Crystal record: ScBi3Sb2Te9 (P3m1)

The starting structure is that of Bi2Te3 (R-3m), with 1/6 of the Bi replaced by Sc and 1/3 of the Bi replaced by Sb in one ordered arrangement.

HSE06+D3: hybrid DFT (VASP), gave the structure
r2SCAN+D3(BJ): meta-GGA DFT (VASP), relaxed for itself
SevenNet-l3i5+D3(BJ): machine-learned potential, relaxed for itself

Computing times, on virtual CPUs of a shared Intel Xeon server
Method | k-points | One run
HSE06+D3 (VASP) | 4×4×1 | 13 min on 16 CPUs
r2SCAN+D3(BJ) (VASP) | 7×7×1 | 6 min on 2 CPUs
TM (VASP) | 7×7×1 | 81 min on 1 CPU
SevenNet-l3i5+D3(BJ) | n/a | under 1 s on 1 CPU
One run is the wall time to compute the 15-atom cell from scratch, at fixed geometry with those k-points, plus any analysis of its bands, orbitals and charges, which differs between methods. Semilocal runs correct the energies, forces and stresses of HSE06+D3 (VASP) for a coarse k-mesh, and a single run's time leaves them out.

Spin-orbit coupling is left out of the properties listed below, though the crystal holds Bi, Sb and Te. HSE06+D3 (VASP): In tests on layered crystals, this functional mostly had a layer's own lattice within 1%, but put the layers 2 to 3% too far apart. The HSE06+D3 k-mesh is coarse, which can put its gap about 0.05 eV off.

The crystal is trigonal (P3m1). Its primitive cell in fractional coordinates:
a, b, c = 4.296, 4.296, 30.985 Å; α, β, γ = 90°, 90°, 120°
Sc 0.6667 0.3333 0.9381
Sb 0 0 0.3955
Sb 0.3333 0.6667 0.2698
Te 0 0 0.7881
Te 0 0 0.9958
Te 0 0 0.2158
Te 0.6667 0.3333 0.1204
Te 0.6667 0.3333 0.3318
Te 0.6667 0.3333 0.5425
Te 0.3333 0.6667 0.4491
Te 0.3333 0.6667 0.6647
Te 0.3333 0.6667 0.8915
Bi 0 0 0.599
Bi 0.6667 0.3333 0.7326
Bi 0.3333 0.6667 0.0652

Property | HSE06+D3 | r2SCAN+D3(BJ) | SevenNet-l3i5+D3(BJ)
Band gap (eV) | 0.66 | 0.54 | n/a
Formation energy (eV/atom) | n/a | −0.408 | −0.365
Volume per atom (Å³) | 33.02 | 33.39 | 32.10
Harmonic-mean electron mass (m_e) | n/a | 0.268 | n/a
Harmonic-mean hole mass (m_e) | n/a | 0.21 | n/a

In HSE06+D3 the gap is direct.

At 0 K, SevenNet-l3i5+D3(BJ) finds no imaginary vibration in a supercell of 60 atoms.